Relaxed structures: BaZrN2

The amount of C in BaZrN2 was varied, by putting it in place of one N atom in cells of 32 and 8 atoms. In each cell the atoms and the lattice relaxed.

C substituting for N in BaZrN2 (I-42d), 6.25% C, spin-polarized, relaxed in r2SCAN (VASP):
32
Lattice="6.0229 -5.9975 -0.0297 6.0229 5.9975 -0.0297 -6.067 0 8.7297" pbc="T T T"
Ba 12.022 0.008 -0.049
Zr 3.031 3.002 -0.008
N 2.071 -1.475 0.992
N 8.1 -1.494 1.05
N 4.038 1.488 1.006
N 3.938 -4.51 1.072
Ba 6 -2.965 2.114
Zr 3.084 -0.026 2.081
Zr 9.015 0.007 2.144
Ba 6.033 3.019 2.12
N 4.513 -0.966 3.219
N 7.512 0.963 3.225
C 1.489 0.945 3.255
N 4.489 5.031 3.262
Zr 6.009 0.007 4.307
Ba 2.968 -2.978 4.36
Zr -0.106 -0.026 4.429
Ba 3.002 3.032 4.367
N 5.063 1.487 5.409
N 0.901 4.503 5.431
N 0.907 -1.475 5.519
N -1.06 1.488 5.504
Zr -0.03 -3.015 6.548
Ba 3.002 0.008 6.5
Zr -0.053 3.002 6.518
Ba -3.088 -0.007 6.619
N 1.461 -3.953 7.649
N -1.544 -2.088 7.62
N 4.479 -2.035 7.59
N 1.473 2.045 7.561
Ba -0.001 -0.007 8.621
Zr 2.964 2.982 8.662

C substituting for N in BaZrN2 (I-42d), 6.25% C, spin-polarized, relaxed in PBEsol (Quantum ESPRESSO):
32
Lattice="6.0044 -5.9704 -0.0272 6.0044 5.9704 -0.0272 -6.0457 0 8.5481" pbc="T T T"
Ba -0.01 0.018 0.05
Zr 3.015 2.994 -0.014
N 2.051 -1.488 1.008
N 8.055 -1.489 1.024
N 4.022 1.489 1.005
N 3.938 -4.477 1.067
Zr 3.076 -0.012 2.044
Ba 5.987 -2.963 2.066
Zr 8.987 0.003 2.102
Ba 6.008 3.007 2.104
N 4.52 -0.98 3.15
C 1.486 0.918 3.189
N 7.49 0.963 3.161
N 4.456 4.99 3.2
Ba 2.968 -2.963 4.245
Zr 5.993 0.003 4.221
Zr -0.105 -0.012 4.333
Ba 2.989 3.008 4.283
N 5.037 1.494 5.283
N 0.921 4.482 5.326
N 0.92 -1.488 5.37
N -1.051 1.489 5.372
Ba 2.981 0.018 6.327
Zr -0.027 -2.999 6.404
Zr -0.044 2.994 6.391
Ba -3.076 -0.004 6.458
N 4.467 -2.017 7.435
N 1.466 2.026 7.419
N 1.464 -3.945 7.479
N -1.537 -2.056 7.463
Ba 0.002 -0.004 8.467
Zr 2.957 2.972 8.494

C substituting for N in BaZrN2 (I-42d), 25% C, spin-polarized, relaxed in r2SCAN (VASP):
8
Lattice="0 6.0237 0 6.2114 0 -0.1161 3.1939 3.0119 -4.3454" pbc="T T T"
Ba 3.24 3.088 -4.294
Zr 6.221 6.013 -4.35
N 7.27 4.492 -3.369
N 5.285 7.504 -3.294
Zr 6.334 3.001 -2.313
Ba 3.104 6.1 -2.253
C 4.681 3.924 -1.159
N 1.575 2.02 -1.101

C substituting for N in BaZrN2 (I-42d), 25% C, spin-polarized, relaxed in PBEsol (Quantum ESPRESSO):
8
Lattice="0 5.9897 0 6.1195 0 -0.0904 3.1296 2.9949 -4.294" pbc="T T T"
Ba 3.156 3.046 -4.261
Zr 6.123 5.972 -4.291
N 7.162 4.494 -3.281
N 5.182 7.489 -3.273
Zr 6.221 2.977 -2.263
Ba 3.068 6.041 -2.202
N 1.547 1.997 -1.085
C 4.607 3.922 -1.13
